AuAg4In (Cmmm)

The starting structure is a calculated one from the Alexandria database (agm003736017).

Structure relaxed by r2SCAN in our DFT code. Relaxed separately: the hybrid HSE06 (our DFT code), PBEsol (our DFT code) and the machine-learned potential PET-OMat-S.

Computing times, on virtual CPUs of a shared AMD EPYC server
Method | k-points | One run
r2SCAN (our DFT code) | 10×10×10 | 95 s on 1 CPU
r2SCAN (VASP) | 10×10×10 | not given
PBEsol (our DFT code) | 10×10×10 | 64 s on 1 CPU
HLE17 (VASP) | 10×10×10 | not given
r2SCAN+rVV10 (our DFT code) | 10×10×10 | 80 s on 1 CPU
HSE06 (our DFT code) | 8×8×8 | 45 s on 8 CPUs
HSEsol (our DFT code) | 8×8×8 | 44 s on 8 CPUs
PET-OMat-S | n/a | under 1 s on 1 CPU
One run is the wall time to compute the 6-atom cell from scratch, at fixed geometry with those k-points, plus any analysis of its bands, orbitals and charges, which differs between methods.

HSE06 tends to make a metal's bands too wide and its moments too large, so a GGA is often nearer to measurement. The density of states is a broadened average over interpolated bands, and can be 20% or more from the value at the Fermi level itself.

The crystal is orthorhombic (Cmmm). Its primitive cell in extended XYZ format, in Å:
6
Lattice="2.052 -6.4364 0 2.052 6.4364 0 0 0 4.0913" pbc="T T T"
Ag 2.052 -2.194 0
Ag 2.052 2.194 0
Ag 2.052 -4.264 2.046
Ag 2.052 4.264 2.046
In 2.052 0 2.046
Au 0 0 0

At 0 K, PBEsol finds no imaginary vibration at the zone centre.

Property | r2SCAN | HSE06 | PBEsol | PET-OMat-S
Formation energy (eV/atom) | −0.084 | −0.094 | −0.086 | −0.087
Volume per atom (Å³) | 18.01 | 18.30 | 17.41 | 18.54
Bulk modulus (GPa) | 103 | 93 | 117 | 86
Density of states at E_F (states/eV per atom) | 0.27 | 0.25 | 0.28 | n/a
Shear modulus (GPa) | 27 | n/a | 30 | 21
Debye temperature from elasticity (K) | 197 | n/a | 207 | 173
Highest phonon at Γ (cm⁻¹) | n/a | 146 | 162 | 145

It has no band gap in r2SCAN. It has none in HSE06 or HSEsol either.